Relaxed structures: BaRuO3

In BaRuO3, one O atom in 18 (site 1 of 2) was replaced by N or Se. All runs used one cell of 30 atoms, in which the atoms and the lattice relaxed.

N substituting for O (site 1 of 2) in BaRuO3 (R-3m), 1 in 18, relaxed in r2SCAN:
{"group": "C2/m", "cell": {"a": 9.904, "b": 5.796, "c": 14.854, "beta": 104.52}, "sites": [["Ba", "2a", 0, 0, 0], ["Ba", "2d", 0, 0.5, 0.5], ["Ba", "4i", 0.103, 0, 0.3276], ["Ba", "4i", 0.119, 0.5, 0.8247], ["N", "2b", 0, 0.5, 0], ["O", "2c", 0, 0, 0.5], ["O", "4e", 0.25, 0.25, 0], ["O", "4f", 0.25, 0.25, 0.5], ["O", "4i", 0.1155, 0.5, 0.3389], ["O", "4i", 0.1337, 0, 0.8344], ["O", "8j", 0.1352, 0.2734, 0.1619], ["O", "8j", 0.1479, 0.2376, 0.6604], ["Ru", "4i", 0.1765, 0.5, 0.068], ["Ru", "4i", 0.1951, 0, 0.5761], ["Ru", "4i", 0.244, 0.5, 0.2536]]}

N substituting for O (site 1 of 2) in BaRuO3 (R-3m), 1 in 18, relaxed in PBEsol:
{"group": "C2/m", "cell": {"a": 9.818, "b": 5.729, "c": 14.78, "beta": 104.43}, "sites": [["Ba", "2a", 0, 0, 0], ["Ba", "2d", 0, 0.5, 0.5], ["Ba", "4i", 0.1025, 0, 0.3267], ["Ba", "4i", 0.1187, 0.5, 0.8261], ["N", "2b", 0, 0.5, 0], ["O", "2c", 0, 0, 0.5], ["O", "4e", 0.25, 0.25, 0], ["O", "4f", 0.25, 0.25, 0.5], ["O", "4i", 0.1153, 0.5, 0.3384], ["O", "4i", 0.1311, 0, 0.8347], ["O", "8j", 0.1349, 0.2681, 0.1614], ["O", "8j", 0.148, 0.2377, 0.6606], ["Ru", "4i", 0.1777, 0.5, 0.0691], ["Ru", "4i", 0.195, 0, 0.5755], ["Ru", "4i", 0.2432, 0.5, 0.2519]]}

Se substituting for O (site 1 of 2) in BaRuO3 (R-3m), 1 in 18, relaxed in r2SCAN:
30
Lattice="-5.8044 -0.0124 -0.0466 2.8926 -5.1289 0.1055 3.0139 -1.945 14.7112" pbc="T T T"
O -4.287 -2.659 0.097
O -1.282 -2.874 0.393
Ba -2.616 -5.192 0.506
Ru -2.863 -1.984 1.225
O -4.213 -1.103 2.492
O -1.567 -1.134 2.525
O -2.903 -3.531 2.636
Ba 0.033 -3.56 2.79
Ru -2.908 -1.88 3.782
Ba 2.88 -5.255 4.984
O -0.014 -5.409 5.12
O -1.567 -2.623 5.07
O 1.517 -2.61 5.078
Ru -2.942 -1.833 6.28
Ba -0.044 -3.519 7.336
O 2.831 -3.55 7.365
O -1.504 -0.988 7.379
O 1.396 -0.974 7.368
Ru 2.842 -5.206 8.513
O -1.588 -4.33 9.594
O 1.491 -4.373 9.7
Ba -2.938 -1.774 9.749
O -0.071 -1.599 9.698
Ru 2.911 -5.078 10.994
Ba -0.029 -3.531 11.656
O 4.302 -5.768 12.156
O 2.994 -3.556 12.253
O 1.716 -5.765 12.376
Ru 3.092 -5.113 13.67
Se 0.507 -2.256 14.288

Se substituting for O (site 1 of 2) in BaRuO3 (R-3m), 1 in 18, relaxed in PBEsol:
30
Lattice="-5.7458 -0.0175 -0.0629 2.8592 -5.065 0.0979 3.0235 -1.8752 14.6516" pbc="T T T"
O -4.21 -2.606 0.07
O -1.213 -2.806 0.396
Ba -2.539 -5.101 0.491
Ru -2.796 -1.927 1.205
O -4.141 -1.057 2.464
O -1.509 -1.072 2.506
O -2.842 -3.474 2.61
Ba 0.075 -3.488 2.745
Ru -2.848 -1.836 3.749
Ba 2.867 -5.181 4.942
O -1.522 -2.574 5.045
O 1.504 -2.57 5.031
O -0.004 -5.33 5.107
Ru -2.919 -1.827 6.252
Ba -0.054 -3.484 7.278
O 2.778 -3.548 7.285
O 1.343 -1.009 7.332
O -1.53 -1.013 7.395
Ru 2.792 -5.153 8.458
O -1.576 -4.287 9.51
O 1.48 -4.296 9.662
Ba -2.92 -1.744 9.704
O -0.079 -1.56 9.695
Ru 2.889 -4.977 10.976
Ba -0.029 -3.456 11.59
O 4.318 -5.657 12.089
O 3.009 -3.423 12.169
O 1.687 -5.621 12.364
Ru 3.114 -4.977 13.583
Se 0.606 -2.178 14.181
